Relaxed structures: CoPt3GeSi3

In CoPt3GeSi3, every Pt atom was replaced by Ni or Pd. Each began in the structure of CoPt3GeSi3, and the atoms and the lattice relaxed within its symmetry.

CoPt3GeSi3 (Pm), relaxed in LAK (VASP):
{"group": "Pm", "cell": {"a": 5.497, "b": 3.564, "c": 6.03, "beta": 90.84}, "sites": [["Co", "1b", 0.505, 0.5, 0.702], ["Ge", "1a", 0.2, 0, 0.5948], ["Pt", "1a", 0.5016, 0, 0.3043], ["Pt", "1a", 0.9915, 0, 0.1955], ["Pt", "1b", 0.9908, 0.5, 0.806], ["Si", "1a", 0.6657, 0, 0.9084], ["Si", "1b", 0.3352, 0.5, 0.0615], ["Si", "1b", 0.8103, 0.5, 0.4276]]}

CoPt3GeSi3 (Pm), relaxed in PBEsol (SIESTA):
{"group": "Pm", "cell": {"a": 5.471, "b": 3.53, "c": 5.958, "beta": 90.66}, "sites": [["Co", "1b", 0.501, 0.5, 0.6986], ["Ge", "1a", 0.2014, 0, 0.5989], ["Pt", "1a", 0.5064, 0, 0.3057], ["Pt", "1a", 0.9971, 0, 0.1915], ["Pt", "1b", 0.9844, 0.5, 0.8125], ["Si", "1a", 0.6639, 0, 0.9018], ["Si", "1b", 0.3335, 0.5, 0.0641], ["Si", "1b", 0.8122, 0.5, 0.427]]}

CoNi3GeSi3 (Pm), relaxed in PBE (VASP):
{"group": "Pm", "cell": {"a": 5.296, "b": 3.256, "c": 5.783, "beta": 90.11}, "sites": [["Co", "1b", 0.5027, 0.5, 0.6947], ["Ge", "1a", 0.1908, 0, 0.5813], ["Ni", "1a", 0.0021, 0, 0.1881], ["Ni", "1a", 0.5104, 0, 0.3026], ["Ni", "1b", 0.9862, 0.5, 0.8183], ["Si", "1a", 0.6771, 0, 0.9211], ["Si", "1b", 0.3199, 0.5, 0.0701], ["Si", "1b", 0.8109, 0.5, 0.4236]]}

CoNi3GeSi3 (Pm), relaxed in PBEsol (SIESTA):
{"group": "Pm", "cell": {"a": 5.253, "b": 3.227, "c": 5.707, "beta": 90.12}, "sites": [["Co", "1b", 0.5014, 0.5, 0.6925], ["Ge", "1a", 0.1882, 0, 0.5827], ["Ni", "1a", 0.0038, 0, 0.1861], ["Ni", "1a", 0.5116, 0, 0.3047], ["Ni", "1b", 0.9848, 0.5, 0.8199], ["Si", "1a", 0.6757, 0, 0.9203], ["Si", "1b", 0.3212, 0.5, 0.0714], ["Si", "1b", 0.8133, 0.5, 0.4223]]}

CoPd3GeSi3 (Pm), relaxed in LAK (VASP):
{"group": "Pm", "cell": {"a": 5.642, "b": 3.357, "c": 6.234, "beta": 90.56}, "sites": [["Co", "1b", 0.5041, 0.5, 0.6982], ["Ge", "1a", 0.2011, 0, 0.582], ["Pd", "1a", 0.5071, 0, 0.3017], ["Pd", "1a", 0.996, 0, 0.1974], ["Pd", "1b", 0.9865, 0.5, 0.8151], ["Si", "1a", 0.659, 0, 0.9148], ["Si", "1b", 0.3347, 0.5, 0.047], ["Si", "1b", 0.8115, 0.5, 0.4437]]}

CoPd3GeSi3 (Pm), relaxed in PBEsol (SIESTA):
{"group": "Pm", "cell": {"a": 5.575, "b": 3.327, "c": 6.087, "beta": 90.47}, "sites": [["Co", "1b", 0.5023, 0.5, 0.6961], ["Ge", "1a", 0.2019, 0, 0.586], ["Pd", "1a", 0.5097, 0, 0.3046], ["Pd", "1a", 0.9995, 0, 0.1921], ["Pd", "1b", 0.9831, 0.5, 0.8174], ["Si", "1a", 0.6627, 0, 0.9115], ["Si", "1b", 0.3296, 0.5, 0.0533], ["Si", "1b", 0.8112, 0.5, 0.4389]]}

CoNi3GeSi3 (Pm), held on the lattice of CoPt3GeSi3, relaxed in PBE (VASP):
{"group": "Pm", "cell": {"a": 5.504, "b": 3.566, "c": 6.009, "beta": 90.71}, "sites": [["Co", "1b", 0.5095, 0.5, 0.7038], ["Ge", "1a", 0.1997, 0, 0.5874], ["Ni", "1a", 0.5049, 0, 0.2948], ["Ni", "1a", 0.993, 0, 0.1951], ["Ni", "1b", 0.9918, 0.5, 0.8115], ["Si", "1a", 0.6816, 0, 0.9158], ["Si", "1b", 0.3179, 0.5, 0.0719], ["Si", "1b", 0.8015, 0.5, 0.4196]]}

CoNi3GeSi3 (Pm), held on the lattice of CoPt3GeSi3, relaxed in PBEsol (SIESTA):
{"group": "Pm", "cell": {"a": 5.472, "b": 3.53, "c": 5.958, "beta": 90.66}, "sites": [["Co", "1b", 0.5083, 0.5, 0.7016], ["Ge", "1a", 0.1984, 0, 0.5892], ["Ni", "1a", 0.5068, 0, 0.2972], ["Ni", "1a", 0.9955, 0, 0.1922], ["Ni", "1b", 0.9895, 0.5, 0.8133], ["Si", "1a", 0.6817, 0, 0.9149], ["Si", "1b", 0.3169, 0.5, 0.0739], ["Si", "1b", 0.8029, 0.5, 0.4175]]}
